Relaxed structures: ZrCo2Zn

One point defect at a time was put into ZrCo2Zn: Co vacancy; Zr-on-Zn antisite. The perfect cell has 32 atoms. Its lattice was held, and the atoms relaxed.

ZrCo2Zn (P4/mmm), relaxed in r2SCAN:
{"group": "P4/mmm", "cell": {"a": 4.03, "c": 3.286}, "sites": [["Co", "2e", 0, 0.5, 0.5], ["Zn", "1c", 0.5, 0.5, 0], ["Zr", "1a", 0, 0, 0]]}

ZrCo2Zn (P4/mmm), relaxed in PBEsol:
{"group": "P4/mmm", "cell": {"a": 3.996, "c": 3.283}, "sites": [["Co", "2e", 0, 0.5, 0.5], ["Zn", "1c", 0.5, 0.5, 0], ["Zr", "1a", 0, 0, 0]]}

A neutral Co vacancy in ZrCo2Zn (P4/mmm), 32-atom cell, relaxed in r2SCAN:
{"group": "Immm", "cell": {"a": 8.06, "b": 8.06, "c": 13.144}, "sites": [["Co", "2b", 0, 0.5, 0.5], ["Co", "2c", 0, 0, 0.5], ["Co", "2d", 0, 0.5, 0], ["Co", "4i", 0, 0, 0.248], ["Co", "4j", 0, 0.5, 0.2541], ["Co", "8k", 0.25, 0.25, 0.25], ["Co", "8n", 0.2452, 0.246, 0.5], ["Zn", "8l", 0, 0.2518, 0.374], ["Zn", "8l", 0, 0.2537, 0.1252], ["Zr", "8m", 0.2444, 0, 0.1217], ["Zr", "8m", 0.2497, 0, 0.3736]]}

A neutral Co vacancy in ZrCo2Zn (P4/mmm), 32-atom cell, relaxed in PBEsol:
{"group": "Immm", "cell": {"a": 7.992, "b": 7.992, "c": 13.132}, "sites": [["Co", "2b", 0, 0.5, 0.5], ["Co", "2c", 0, 0, 0.5], ["Co", "2d", 0, 0.5, 0], ["Co", "4i", 0, 0, 0.2475], ["Co", "4j", 0, 0.5, 0.254], ["Co", "8k", 0.25, 0.25, 0.25], ["Co", "8n", 0.245, 0.2457, 0.5], ["Zn", "8l", 0, 0.2517, 0.3738], ["Zn", "8l", 0, 0.2534, 0.1245], ["Zr", "8m", 0.2447, 0, 0.1216], ["Zr", "8m", 0.2495, 0, 0.3735]]}

A neutral Zr-on-Zn antisite in ZrCo2Zn (P4/mmm), 32-atom cell, relaxed in r2SCAN:
{"group": "I4/mmm", "cell": {"a": 8.06, "c": 13.144}, "sites": [["Co", "16n", 0, 0.2481, 0.1285], ["Co", "16n", 0, 0.26, 0.3785], ["Zn", "2a", 0, 0, 0], ["Zn", "4c", 0, 0.5, 0], ["Zn", "4d", 0, 0.5, 0.25], ["Zn", "4e", 0, 0, 0.2594], ["Zr", "2b", 0, 0, 0.5], ["Zr", "8f", 0.25, 0.25, 0.25], ["Zr", "8h", 0.2381, 0.2381, 0]]}

A neutral Zr-on-Zn antisite in ZrCo2Zn (P4/mmm), 32-atom cell, relaxed in PBEsol:
{"group": "I4/mmm", "cell": {"a": 7.992, "c": 13.132}, "sites": [["Co", "16n", 0, 0.2476, 0.1285], ["Co", "16n", 0, 0.2605, 0.3784], ["Zn", "2a", 0, 0, 0], ["Zn", "4c", 0, 0.5, 0], ["Zn", "4d", 0, 0.5, 0.25], ["Zn", "4e", 0, 0, 0.2604], ["Zr", "2b", 0, 0, 0.5], ["Zr", "8f", 0.25, 0.25, 0.25], ["Zr", "8h", 0.2385, 0.2385, 0]]}
